Relaxed structures: PbMoO4

Films of PbMoO4 with (001) faces were cut to different thicknesses. Each has the bulk's composition, and bare surfaces. The in-plane lattice was held at the bulk's, and all atoms relaxed.

The (001) surface of PbMoO4 (I41/a), 6.0 Å film, relaxed in r2SCAN:
12
Lattice="5.4548 0 0 0 5.4548 0 0 0 17.9596" pbc="T T F"
O 1.142 0.775 6.631
O 4.312 4.68 6.631
Pb 2.727 2.727 7.59
Mo 0 0 7.665
O 4.553 1.332 8.567
O 0.902 4.123 8.567
O 1.825 1.332 9.392
O 3.63 4.123 9.392
Mo 2.727 0 10.295
Pb 0 2.727 10.37
O 3.87 0.775 11.328
O 1.585 4.68 11.328

The (001) surface of PbMoO4 (I41/a), 6.0 Å film, relaxed in r2SCAN+rVV10:
12
Lattice="5.4283 0 0 0 5.4283 0 0 0 17.9596" pbc="T T F"
O 1.136 0.778 6.642
O 4.292 4.65 6.642
Pb 2.714 2.714 7.579
Mo 0 0 7.68
O 4.515 1.327 8.578
O 0.913 4.101 8.578
O 1.801 1.327 9.381
O 3.627 4.101 9.381
Mo 2.714 0 10.279
Pb 0 2.714 10.381
O 3.851 0.778 11.318
O 1.578 4.65 11.318

The (001) surface of PbMoO4 (I41/a), 9.0 Å film, relaxed in r2SCAN:
18
Lattice="5.4548 0 0 0 5.4548 0 0 0 20.956" pbc="T T F"
O 1.169 0.813 6.589
O 4.286 4.642 6.589
Mo 0 0 7.585
Pb 2.727 2.727 7.582
O 4.588 1.299 8.519
O 0.866 4.156 8.519
O 1.968 1.278 9.498
O 3.487 4.177 9.498
Mo 2.727 0 10.478
Pb 0 2.727 10.478
O 4.005 0.759 11.458
O 1.45 4.695 11.458
O 1.428 1.861 12.437
O 4.027 3.594 12.437
Pb 0 0 13.374
Mo 2.727 2.727 13.371
O 3.54 1.559 14.367
O 1.915 3.896 14.367

The (001) surface of PbMoO4 (I41/a), 9.0 Å film, relaxed in r2SCAN+rVV10:
18
Lattice="5.4283 0 0 0 5.4283 0 0 0 20.956" pbc="T T F"
O 1.165 0.813 6.608
O 4.263 4.616 6.608
Mo 0 0 7.608
Pb 2.714 2.714 7.586
O 4.555 1.297 8.538
O 0.873 4.132 8.538
O 1.945 1.27 9.496
O 3.483 4.158 9.496
Mo 2.714 0 10.478
Pb 0 2.714 10.478
O 3.984 0.769 11.46
O 1.444 4.66 11.46
O 1.418 1.841 12.418
O 4.011 3.587 12.418
Mo 2.714 2.714 13.348
Pb 0 0 13.37
O 3.527 1.549 14.348
O 1.901 3.879 14.348

The (001) surface of PbMoO4 (I41/a), 12.0 Å film, relaxed in r2SCAN:
24
Lattice="5.4548 0 0 0 5.4548 0 0 0 23.9525" pbc="T T F"
O 1.149 0.805 6.586
O 4.306 4.65 6.586
Mo 0 0 7.601
Pb 2.727 2.727 7.56
O 4.565 1.3 8.531
O 0.889 4.155 8.531
O 1.915 1.325 9.417
O 3.54 4.13 9.417
Mo 2.727 0 10.341
Pb 0 2.727 10.418
O 3.957 0.714 11.365
O 1.498 4.741 11.365
O 1.498 2.013 12.588
O 3.957 3.441 12.588
Pb 0 0 13.534
Mo 2.727 2.727 13.612
O 3.54 1.402 14.535
O 1.915 4.053 14.535
O 0.889 1.427 15.422
O 4.565 4.027 15.422
Pb 2.727 0 16.392
Mo 0 2.727 16.352
O 4.306 1.922 17.366
O 1.149 3.532 17.366

The (001) surface of PbMoO4 (I41/a), 12.0 Å film, relaxed in r2SCAN+rVV10:
24
Lattice="5.4283 0 0 0 5.4283 0 0 0 23.9525" pbc="T T F"
O 1.141 0.81 6.624
O 4.287 4.618 6.624
Mo 0 0 7.643
Pb 2.714 2.714 7.577
O 4.526 1.293 8.57
O 0.902 4.135 8.57
O 1.89 1.319 9.43
O 3.539 4.11 9.43
Mo 2.714 0 10.351
Pb 0 2.714 10.447
O 3.937 0.722 11.38
O 1.491 4.706 11.38
O 1.491 1.992 12.573
O 3.937 3.436 12.573
Pb 0 0 13.505
Mo 2.714 2.714 13.601
O 3.539 1.396 14.522
O 1.89 4.033 14.522
O 0.902 1.421 15.383
O 4.526 4.007 15.383
Mo 0 2.714 16.309
Pb 2.714 0 16.375
O 4.287 1.904 17.328
O 1.141 3.524 17.328
